Relaxed structures: Li6UO6

In Li6UO6, one O atom in 24 was replaced by N, F or Cl. All runs used one cell of 52 atoms, in which the atoms and the lattice relaxed.

Li6UO6 (R-3m), relaxed in PBEsol:
{"group": "R-3m", "cell": {"a": 8.352, "c": 7.359}, "sites": [["Li", "18f", 0, 0.3545, 0], ["O", "18h", 0.0858, 0.5429, 0.8124], ["U", "3a", 0, 0, 0]]}

N substituting for O in Li6UO6 (R-3m), 1 in 24, spin-polarized, relaxed in PBEsol:
52
Lattice="4.1871 -7.2194 0.0217 4.1871 7.2194 -0.0217 0 -4.8424 9.8297" pbc="T T T"
Li 2.712 -4.656 0.014
Li 5.662 -4.656 0.014
Li 2.96 0.025 0
Li 5.414 0.025 0
U 4.187 7.215 -0.019
O 4.187 -5.435 1.089
O 1.569 -0.886 1.065
O 6.805 -0.886 1.065
O 4.187 0.662 1.401
O 2.612 3.293 1.36
O 5.762 3.293 1.36
Li 1.553 -2.286 2.417
Li 6.821 -2.286 2.417
Li 2.962 -4.828 2.469
Li 5.412 -4.828 2.469
Li 2.684 -0.143 2.468
Li 5.69 -0.143 2.468
U 4.187 2.425 2.47
O 2.621 1.486 3.528
O 5.753 1.486 3.528
N 4.187 4.127 3.46
O 2.638 -1.527 3.843
O 5.736 -1.527 3.843
O 4.187 -4.209 3.854
Li 2.699 -4.981 4.922
Li 5.676 -4.981 4.922
Li 1.257 -2.442 4.936
U 4.187 -2.419 4.919
Li 7.117 -2.442 4.936
Li 2.705 0.144 4.91
Li 5.669 0.144 4.91
O 2.643 -3.312 6.002
O 5.732 -3.312 6.002
O 4.187 -0.627 5.983
O 4.187 -9.033 6.298
O 2.637 -6.342 6.315
O 5.737 -6.342 6.315
U 4.187 -7.238 7.381
Li 2.71 -4.676 7.382
Li 5.664 -4.676 7.382
Li 1.473 -2.587 7.372
Li 6.901 -2.587 7.372
Li 2.965 -0.021 7.363
Li 5.409 -0.021 7.363
O 2.641 -8.137 8.451
O 5.733 -8.137 8.451
O 4.187 -5.445 8.461
O 4.187 0.581 8.745
O 1.546 -3.947 8.751
O 6.828 -3.947 8.751
Li 2.705 -0.192 9.813
Li 5.669 -0.192 9.813

N substituting for O in Li6UO6 (R-3m), 1 in 24, spin-polarized, relaxed in r2SCAN:
52
Lattice="4.197 -7.2314 0.0186 4.197 7.2314 -0.0186 0 -4.8463 9.8226" pbc="T T T"
Li 2.717 -4.663 0.012
Li 5.677 -4.663 0.012
Li 2.974 0.023 0.001
Li 5.42 0.023 0.001
U 4.197 7.224 -0.016
O 4.197 -5.444 1.087
O 1.578 -0.892 1.063
O 6.816 -0.892 1.063
O 4.197 0.66 1.398
O 2.616 3.296 1.358
O 5.778 3.296 1.358
Li 1.575 -2.286 2.409
Li 6.819 -2.286 2.409
Li 2.975 -4.838 2.466
Li 5.419 -4.838 2.466
Li 2.691 -0.143 2.466
Li 5.703 -0.143 2.466
U 4.197 2.431 2.466
O 2.626 1.494 3.525
O 5.768 1.494 3.525
N 4.197 4.153 3.466
O 4.197 -4.214 3.849
O 2.64 -1.524 3.841
O 5.754 -1.524 3.841
Li 2.704 -4.991 4.917
Li 5.69 -4.991 4.917
Li 1.262 -2.44 4.944
U 4.197 -2.419 4.916
Li 7.132 -2.44 4.944
Li 2.71 0.154 4.907
Li 5.684 0.154 4.907
O 2.646 -3.316 5.999
O 5.748 -3.316 5.999
O 4.197 -0.619 5.978
O 4.197 -9.05 6.292
O 2.64 -6.348 6.309
O 5.754 -6.348 6.309
U 4.197 -7.247 7.374
Li 2.713 -4.676 7.376
Li 5.681 -4.676 7.376
Li 1.479 -2.594 7.37
Li 6.914 -2.594 7.37
Li 2.977 -0.018 7.358
Li 5.417 -0.018 7.358
O 2.644 -8.15 8.443
O 5.75 -8.15 8.443
O 4.197 -5.447 8.452
O 1.552 -3.95 8.746
O 6.841 -3.95 8.746
O 4.197 0.58 8.741
Li 2.71 -0.194 9.804
Li 5.684 -0.194 9.804

F substituting for O in Li6UO6 (R-3m), 1 in 24, spin-polarized, relaxed in PBEsol:
52
Lattice="4.1734 -7.2729 -0.0179 4.1734 7.2729 0.0179 0 -4.8243 9.8171" pbc="T T T"
Li 1.479 2.571 0.013
Li 6.868 2.571 0.013
O 4.173 -5.482 1.068
O 1.553 -0.918 1.066
O 6.794 -0.918 1.066
O 4.173 0.569 1.357
O 2.636 3.339 1.416
O 5.711 3.339 1.416
Li 2.965 -4.86 2.449
Li 5.382 -4.86 2.449
Li 1.57 -2.248 2.411
Li 6.777 -2.248 2.411
Li 2.696 -0.158 2.442
Li 5.651 -0.158 2.442
U 4.173 2.369 2.427
O 2.634 1.525 3.531
O 5.713 1.525 3.531
F 4.173 4.46 3.598
O 4.173 -4.219 3.827
O 2.609 -1.512 3.833
O 5.738 -1.512 3.833
Li 2.702 -5 4.908
Li 5.645 -5 4.908
U 4.173 -2.423 4.907
Li 2.705 0.161 4.913
Li 5.642 0.161 4.913
Li 1.258 -2.309 4.974
Li 7.089 -2.309 4.974
O 2.605 -3.315 5.973
O 5.742 -3.315 5.973
O 4.173 -0.631 5.984
O 4.173 -9.06 6.281
O 2.618 -6.367 6.275
O 5.729 -6.367 6.275
U 4.173 -7.257 7.359
Li 2.683 -4.688 7.356
Li 5.664 -4.688 7.356
Li 1.481 -2.564 7.385
Li 6.866 -2.564 7.385
Li 2.961 0.01 7.367
Li 5.386 0.01 7.367
O 2.619 -8.16 8.432
O 5.728 -8.16 8.432
O 4.173 -5.46 8.417
O 4.173 0.652 8.744
O 1.555 -3.927 8.75
O 6.792 -3.927 8.75
Li 2.963 -4.853 9.806
Li 5.384 -4.853 9.806
Li 2.705 -0.132 9.811
Li 5.642 -0.132 9.811
U 4.173 2.444 9.832

F substituting for O in Li6UO6 (R-3m), 1 in 24, spin-polarized, relaxed in r2SCAN:
52
Lattice="4.1836 -7.2872 -0.014 4.1836 7.2872 0.014 0 -4.8391 9.8118" pbc="T T T"
Li 2.693 -4.7 0.011
Li 5.674 -4.7 0.011
O 4.184 -5.5 1.067
O 1.55 -0.913 1.063
O 6.817 -0.913 1.063
O 4.184 0.542 1.351
O 2.612 3.363 1.409
O 5.755 3.363 1.409
Li 2.966 -4.869 2.45
Li 5.401 -4.869 2.45
Li 1.578 -2.258 2.402
Li 6.789 -2.258 2.402
Li 2.7 -0.152 2.443
Li 5.667 -0.152 2.443
U 4.184 2.369 2.42
O 2.612 1.512 3.537
O 5.755 1.512 3.537
F 4.184 4.501 3.593
O 4.184 -4.219 3.835
O 2.622 -1.526 3.836
O 5.745 -1.526 3.836
Li 2.699 -5.025 4.896
Li 5.668 -5.025 4.896
U 4.184 -2.432 4.906
Li 2.708 0.171 4.899
Li 5.659 0.171 4.899
Li 1.251 -2.322 4.96
Li 7.116 -2.322 4.96
O 2.612 -3.324 5.97
O 5.755 -3.324 5.97
O 4.184 -0.64 5.98
O 4.184 -9.085 6.282
O 2.624 -6.384 6.281
O 5.743 -6.384 6.281
U 4.184 -7.275 7.357
Li 2.687 -4.696 7.354
Li 5.68 -4.696 7.354
Li 1.485 -2.578 7.382
Li 6.882 -2.578 7.382
Li 2.972 0.006 7.363
Li 5.395 0.006 7.363
O 2.627 -8.18 8.421
O 5.74 -8.18 8.421
O 4.184 -5.475 8.406
O 1.559 -3.94 8.743
O 6.808 -3.94 8.743
O 4.184 0.646 8.735
Li 2.979 -4.866 9.809
Li 5.388 -4.866 9.809
Li 2.711 -0.151 9.814
Li 5.657 -0.151 9.814
U 4.184 2.444 9.821

Cl substituting for O in Li6UO6 (R-3m), 1 in 24, spin-polarized, relaxed in PBEsol:
52
Lattice="4.2047 -7.3068 -0.0831 4.2047 7.3068 0.0831 0 -4.7587 9.8587" pbc="T T T"
Li 2.743 -4.766 -0.049
Li 5.666 -4.766 -0.049
U 4.205 7.247 0.097
O 1.6 -0.969 1.034
O 6.81 -0.969 1.034
O 4.205 -5.581 1.051
O 4.205 0.524 1.355
O 2.621 3.289 1.392
O 5.788 3.289 1.392
Li 1.929 -2.339 2.308
Li 6.481 -2.339 2.308
Li 2.995 -4.926 2.428
Li 5.415 -4.926 2.428
U 4.205 2.342 2.369
Li 2.669 -0.122 2.459
Li 5.74 -0.122 2.459
O 2.668 1.56 3.538
O 5.741 1.56 3.538
Cl 4.205 4.722 3.593
O 4.205 -4.159 3.811
O 2.704 -1.436 3.869
O 5.705 -1.436 3.869
Li 2.691 -4.937 4.896
Li 5.719 -4.937 4.896
U 4.205 -2.369 4.962
Li 2.781 0.259 4.957
Li 5.628 0.259 4.957
Li 1.371 -2.083 5.163
Li 7.038 -2.083 5.163
O 2.63 -3.241 6.033
O 5.78 -3.241 6.033
O 4.205 -0.563 6.055
O 4.205 -9.008 6.334
O 2.636 -6.331 6.269
O 5.773 -6.331 6.269
U 4.205 -7.201 7.375
Li 2.686 -4.641 7.38
Li 5.723 -4.641 7.38
Li 2.982 0.079 7.432
Li 5.428 0.079 7.432
Li 1.479 -2.511 7.483
Li 6.93 -2.511 7.483
O 2.649 -8.119 8.441
O 5.76 -8.119 8.441
O 4.205 -5.404 8.426
O 1.544 -3.892 8.804
O 6.865 -3.892 8.804
O 4.205 0.717 8.83
Li 2.981 -4.822 9.833
Li 5.428 -4.822 9.833
Li 2.741 -0.086 9.87
Li 5.669 -0.086 9.87

Cl substituting for O in Li6UO6 (R-3m), 1 in 24, spin-polarized, relaxed in r2SCAN:
52
Lattice="4.2247 -7.3043 -0.0649 4.2247 7.3043 0.0649 0 -4.7818 9.8688" pbc="T T T"
Li 2.753 -4.753 -0.026
Li 5.697 -4.753 -0.026
U 4.225 7.243 0.077
O 1.605 -0.957 1.026
O 6.844 -0.957 1.026
O 4.225 -5.585 1.058
O 4.225 0.502 1.356
O 2.599 3.302 1.383
O 5.851 3.302 1.383
Li 1.952 -2.343 2.29
Li 6.497 -2.343 2.29
Li 3 -4.93 2.441
Li 5.449 -4.93 2.441
U 4.225 2.346 2.371
Li 2.691 -0.118 2.466
Li 5.758 -0.118 2.466
Cl 4.225 4.822 3.536
O 2.656 1.546 3.555
O 5.793 1.546 3.555
O 4.225 -4.172 3.835
O 2.737 -1.46 3.876
O 5.712 -1.46 3.876
Li 2.7 -4.973 4.895
Li 5.749 -4.973 4.895
U 4.225 -2.387 4.973
Li 2.795 0.257 4.952
Li 5.655 0.257 4.952
Li 1.37 -2.118 5.157
Li 7.08 -2.118 5.157
O 2.643 -3.255 6.042
O 5.806 -3.255 6.042
O 4.225 -0.577 6.06
O 2.652 -6.352 6.293
O 5.798 -6.352 6.293
O 4.225 -9.037 6.362
U 4.225 -7.221 7.393
Li 2.698 -4.655 7.392
Li 5.751 -4.655 7.392
Li 2.998 0.058 7.435
Li 5.451 0.058 7.435
Li 1.484 -2.537 7.489
Li 6.965 -2.537 7.489
O 4.225 -5.418 8.431
O 2.665 -8.137 8.453
O 5.784 -8.137 8.453
O 1.547 -3.916 8.806
O 6.903 -3.916 8.806
O 4.225 0.682 8.83
Li 3.004 -4.834 9.854
Li 5.445 -4.834 9.854
Li 2.753 -0.129 9.877
Li 5.697 -0.129 9.877
